Relaxed structures: KLaTi2O6

In KLaTi2O6, one Ti atom in 6 (site 2 of 2) was replaced by In or Hf. All runs used one cell of 30 atoms, in which the atoms and the lattice relaxed.

KLaTi2O6 (Cm), relaxed in PBE (Quantum ESPRESSO):
{"group": "Cm", "cell": {"a": 5.605, "b": 5.584, "c": 7.856, "beta": 90.0}, "sites": [["K", "2a", 0.0012, 0, 0.5028], ["La", "2a", 0.0115, 0, 0.0028], ["O", "2a", 0.4757, 0, 0.003], ["O", "2a", 0.4917, 0, 0.503], ["O", "4b", 0.2356, 0.2515, 0.2321], ["O", "4b", 0.2357, 0.2515, 0.7738], ["Ti", "2a", 0.0097, 0.5, 0.7467], ["Ti", "2a", 0.0098, 0.5, 0.2588]]}

In substituting for Ti (site 2 of 2) in KLaTi2O6 (Cm), 1 in 6, relaxed in PBE (Quantum ESPRESSO):
30
Lattice="-5.6537 0 -0.0098 0.0185 0 -7.9845 -2.8269 -8.4751 -0.0049" pbc="T T T"
O -2.546 0 -7.953
O -2.742 -5.402 -7.941
O -5.569 -3.073 -7.946
O -7.013 -7.08 -6.321
O -4.186 -1.395 -6.316
O -4.141 -6.994 -6.192
O -1.314 -1.481 -6.187
Ti -2.914 0 -6.05
Ti -2.881 -5.617 -6.011
O -6.926 -4.281 -6.04
O -4.099 -4.194 -6.035
Ti -5.708 -2.859 -6.016
O -2.815 0 -4.202
K -5.615 -5.661 -4.054
K -0.017 0 -4.081
O -2.744 -5.691 -3.994
O -5.571 -2.784 -3.999
K -2.788 -2.814 -4.05
Ti -2.8 -5.623 -2.13
Ti -5.627 -2.852 -2.134
In -2.819 0 -2.119
O -6.945 -4.289 -1.909
O -4.118 -4.186 -1.904
O -4.159 -6.92 -1.787
O -1.332 -1.556 -1.782
O -7.134 -6.991 -1.666
O -4.307 -1.484 -1.661
La -5.704 -5.637 -0.074
La -2.877 -2.838 -0.069
La -0.058 0 -0.042

Hf substituting for Ti (site 2 of 2) in KLaTi2O6 (Cm), 1 in 6, relaxed in PBE (Quantum ESPRESSO):
30
Lattice="-5.6329 0 -0.0119 0.0153 0 -7.9814 -2.8165 -8.4291 -0.006" pbc="T T T"
O -2.61 0 -7.968
La -0.046 0 -7.975
O -2.696 -5.441 -7.944
O -5.512 -2.988 -7.95
O -6.971 -7.045 -6.264
O -4.154 -1.384 -6.258
O -4.127 -6.989 -6.194
O -1.31 -1.44 -6.188
O -6.914 -4.24 -6.066
O -4.098 -4.189 -6.06
Ti -2.88 -5.598 -6.022
Ti -5.696 -2.831 -6.028
Ti -2.889 0 -6.031
K -5.61 -5.597 -4.073
K -2.794 -2.832 -4.067
O -2.78 0 -4.12
K 0.001 0 -4.093
O -2.749 -5.661 -3.981
O -5.566 -2.768 -3.987
Ti -5.621 -2.841 -2.153
Ti -2.805 -5.588 -2.147
Hf -2.797 0 -2.086
O -6.956 -4.229 -1.9
O -4.139 -4.2 -1.894
O -4.14 -6.959 -1.808
O -1.323 -1.47 -1.802
O -7.044 -6.982 -1.75
O -4.227 -1.447 -1.744
La -5.715 -5.563 -0.048
La -2.898 -2.866 -0.042
